Relaxed structures: CaIn5O8

In CaIn5O8, one In atom in 20 (4-fold site) was replaced by Zn, Sn or Pb. All runs used one cell of 56 atoms, in which the atoms and the lattice relaxed.

CaIn5O8 (F-43m), relaxed in r2SCAN+SOC:
{"group": "F-43m", "cell": {"a": 9.275}, "sites": [["Ca", "4a", 0, 0, 0], ["In", "4d", 0.25, 0.25, 0.75], ["In", "16e", 0.1262, 0.1262, 0.3738], ["O", "16e", 0.1139, 0.1139, 0.6139], ["O", "16e", 0.1392, 0.1392, 0.1392]]}

CaIn5O8 (F-43m), relaxed in HSE06:
{"group": "F-43m", "cell": {"a": 9.265}, "sites": [["Ca", "4a", 0, 0, 0], ["In", "4d", 0.25, 0.25, 0.75], ["In", "16e", 0.1262, 0.1262, 0.3738], ["O", "16e", 0.1141, 0.1141, 0.6141], ["O", "16e", 0.1395, 0.1395, 0.1395]]}

CaIn5O8 (F-43m), relaxed in HSEsol:
{"group": "F-43m", "cell": {"a": 9.188}, "sites": [["Ca", "4a", 0, 0, 0], ["In", "4d", 0.25, 0.25, 0.75], ["In", "16e", 0.1261, 0.1261, 0.3739], ["O", "16e", 0.1142, 0.1142, 0.6142], ["O", "16e", 0.1394, 0.1394, 0.1394]]}

Zn substituting for In (4-fold site) in CaIn5O8 (F-43m), 1 in 20, relaxed in r2SCAN:
{"group": "P-43m", "cell": {"a": 9.234}, "sites": [["Ca", "4e", 0.2509, 0.2509, 0.7491], ["In", "3d", 0, 0, 0.5], ["In", "4e", 0.1242, 0.1242, 0.1242], ["In", "12i", 0.1276, 0.3778, 0.3778], ["O", "4e", 0.1111, 0.1111, 0.8889], ["O", "4e", 0.3698, 0.3698, 0.3698], ["O", "12i", 0.1092, 0.3883, 0.6117], ["O", "12i", 0.1368, 0.1368, 0.3648], ["Zn", "1b", 0.5, 0.5, 0.5]]}

Zn substituting for In (4-fold site) in CaIn5O8 (F-43m), 1 in 20, relaxed in PBEsol:
{"group": "P-43m", "cell": {"a": 9.226}, "sites": [["Ca", "4e", 0.2509, 0.2509, 0.7491], ["In", "3d", 0, 0, 0.5], ["In", "4e", 0.1241, 0.1241, 0.1241], ["In", "12i", 0.1277, 0.3779, 0.3779], ["O", "4e", 0.1116, 0.1116, 0.8884], ["O", "4e", 0.3701, 0.3701, 0.3701], ["O", "12i", 0.1095, 0.3878, 0.6122], ["O", "12i", 0.1365, 0.1365, 0.3649], ["Zn", "1b", 0.5, 0.5, 0.5]]}

Zn substituting for In (4-fold site) in CaIn5O8 (F-43m), 1 in 20, relaxed in r2SCAN+SOC:
{"group": "P-43m", "cell": {"a": 9.232}, "sites": [["Ca", "4e", 0.2509, 0.2509, 0.7491], ["In", "3d", 0, 0, 0.5], ["In", "4e", 0.1242, 0.1242, 0.1242], ["In", "12i", 0.1276, 0.3778, 0.3778], ["O", "4e", 0.1111, 0.1111, 0.8889], ["O", "4e", 0.3698, 0.3698, 0.3698], ["O", "12i", 0.1092, 0.3883, 0.6117], ["O", "12i", 0.1368, 0.1368, 0.3648], ["Zn", "1b", 0.5, 0.5, 0.5]]}

Zn substituting for In (4-fold site) in CaIn5O8 (F-43m), 1 in 20, relaxed in HSE06:
{"group": "P-43m", "cell": {"a": 9.225}, "sites": [["Ca", "4e", 0.2508, 0.2508, 0.7492], ["In", "3d", 0, 0, 0.5], ["In", "4e", 0.1242, 0.1242, 0.1242], ["In", "12i", 0.1273, 0.3777, 0.3777], ["O", "4e", 0.1108, 0.1108, 0.8892], ["O", "4e", 0.3691, 0.3691, 0.3691], ["O", "12i", 0.1092, 0.3887, 0.6113], ["O", "12i", 0.1366, 0.1366, 0.3648], ["Zn", "1b", 0.5, 0.5, 0.5]]}

Sn substituting for In (4-fold site) in CaIn5O8 (F-43m), 1 in 20, relaxed in r2SCAN:
{"group": "P-43m", "cell": {"a": 9.293}, "sites": [["Ca", "4e", 0.2498, 0.2498, 0.7502], ["In", "3d", 0, 0, 0.5], ["In", "4e", 0.1235, 0.1235, 0.1235], ["In", "12i", 0.1219, 0.375, 0.375], ["O", "4e", 0.1108, 0.1108, 0.8892], ["O", "4e", 0.3564, 0.3564, 0.3564], ["O", "12i", 0.1116, 0.3897, 0.6103], ["O", "12i", 0.1342, 0.1342, 0.3634], ["Sn", "1b", 0.5, 0.5, 0.5]]}

Sn substituting for In (4-fold site) in CaIn5O8 (F-43m), 1 in 20, relaxed in PBEsol:
{"group": "P-43m", "cell": {"a": 9.284}, "sites": [["Ca", "4e", 0.2498, 0.2498, 0.7502], ["In", "3d", 0, 0, 0.5], ["In", "4e", 0.1234, 0.1234, 0.1234], ["In", "12i", 0.1219, 0.3752, 0.3752], ["O", "4e", 0.1113, 0.1113, 0.8887], ["O", "4e", 0.3571, 0.3571, 0.3571], ["O", "12i", 0.112, 0.3892, 0.6108], ["O", "12i", 0.1341, 0.1341, 0.3637], ["Sn", "1b", 0.5, 0.5, 0.5]]}

Sn substituting for In (4-fold site) in CaIn5O8 (F-43m), 1 in 20, relaxed in r2SCAN+SOC:
{"group": "P-43m", "cell": {"a": 9.291}, "sites": [["Ca", "4e", 0.2498, 0.2498, 0.7502], ["In", "3d", 0, 0, 0.5], ["In", "4e", 0.1235, 0.1235, 0.1235], ["In", "12i", 0.1219, 0.375, 0.375], ["O", "4e", 0.1108, 0.1108, 0.8892], ["O", "4e", 0.3563, 0.3563, 0.3563], ["O", "12i", 0.1116, 0.3897, 0.6103], ["O", "12i", 0.1342, 0.1342, 0.3635], ["Sn", "1b", 0.5, 0.5, 0.5]]}

Sn substituting for In (4-fold site) in CaIn5O8 (F-43m), 1 in 20, relaxed in HSE06:
{"group": "P-43m", "cell": {"a": 9.283}, "sites": [["Ca", "4e", 0.2497, 0.2497, 0.7503], ["In", "3d", 0, 0, 0.5], ["In", "4e", 0.1234, 0.1234, 0.1234], ["In", "12i", 0.1218, 0.375, 0.375], ["O", "4e", 0.1105, 0.1105, 0.8895], ["O", "4e", 0.3557, 0.3557, 0.3557], ["O", "12i", 0.1114, 0.3899, 0.6101], ["O", "12i", 0.1339, 0.1339, 0.3636], ["Sn", "1b", 0.5, 0.5, 0.5]]}

Pb substituting for In (4-fold site) in CaIn5O8 (F-43m), 1 in 20, relaxed in r2SCAN:
{"group": "P-43m", "cell": {"a": 9.304}, "sites": [["Ca", "4e", 0.2494, 0.2494, 0.7506], ["In", "3d", 0, 0, 0.5], ["In", "4e", 0.1233, 0.1233, 0.1233], ["In", "12i", 0.1207, 0.3744, 0.3744], ["O", "4e", 0.1107, 0.1107, 0.8893], ["O", "4e", 0.3521, 0.3521, 0.3521], ["O", "12i", 0.1123, 0.3899, 0.6101], ["O", "12i", 0.1331, 0.1331, 0.3631], ["Pb", "1b", 0.5, 0.5, 0.5]]}

Pb substituting for In (4-fold site) in CaIn5O8 (F-43m), 1 in 20, relaxed in PBEsol:
{"group": "P-43m", "cell": {"a": 9.295}, "sites": [["Ca", "4e", 0.2495, 0.2495, 0.7505], ["In", "3d", 0, 0, 0.5], ["In", "4e", 0.1232, 0.1232, 0.1232], ["In", "12i", 0.1207, 0.3745, 0.3745], ["O", "4e", 0.1111, 0.1111, 0.8889], ["O", "4e", 0.3526, 0.3526, 0.3526], ["O", "12i", 0.1128, 0.3894, 0.6106], ["O", "12i", 0.133, 0.133, 0.3634], ["Pb", "1b", 0.5, 0.5, 0.5]]}

Pb substituting for In (4-fold site) in CaIn5O8 (F-43m), 1 in 20, relaxed in r2SCAN+SOC:
{"group": "P-43m", "cell": {"a": 9.302}, "sites": [["Ca", "4e", 0.2495, 0.2495, 0.7505], ["In", "3d", 0, 0, 0.5], ["In", "4e", 0.1233, 0.1233, 0.1233], ["In", "12i", 0.1207, 0.3744, 0.3744], ["O", "4e", 0.1107, 0.1107, 0.8893], ["O", "4e", 0.3519, 0.3519, 0.3519], ["O", "12i", 0.1122, 0.3899, 0.6101], ["O", "12i", 0.133, 0.133, 0.3632], ["Pb", "1b", 0.5, 0.5, 0.5]]}

Pb substituting for In (4-fold site) in CaIn5O8 (F-43m), 1 in 20, relaxed in HSE06:
{"group": "P-43m", "cell": {"a": 9.293}, "sites": [["Ca", "4e", 0.2493, 0.2493, 0.7507], ["In", "3d", 0, 0, 0.5], ["In", "4e", 0.1232, 0.1232, 0.1232], ["In", "12i", 0.1207, 0.3744, 0.3744], ["O", "4e", 0.1104, 0.1104, 0.8896], ["O", "4e", 0.3519, 0.3519, 0.3519], ["O", "12i", 0.112, 0.3902, 0.6098], ["O", "12i", 0.1329, 0.1329, 0.3633], ["Pb", "1b", 0.5, 0.5, 0.5]]}

Pb substituting for In (4-fold site) in CaIn5O8 (F-43m), 1 in 20, relaxed in HSEsol:
{"group": "P-43m", "cell": {"a": 9.216}, "sites": [["Ca", "4e", 0.2494, 0.2494, 0.7506], ["In", "3d", 0, 0, 0.5], ["In", "4e", 0.1233, 0.1233, 0.1233], ["In", "12i", 0.1207, 0.3743, 0.3743], ["O", "4e", 0.1104, 0.1104, 0.8896], ["O", "4e", 0.352, 0.352, 0.352], ["O", "12i", 0.1121, 0.3902, 0.6098], ["O", "12i", 0.1329, 0.1329, 0.3633], ["Pb", "1b", 0.5, 0.5, 0.5]]}
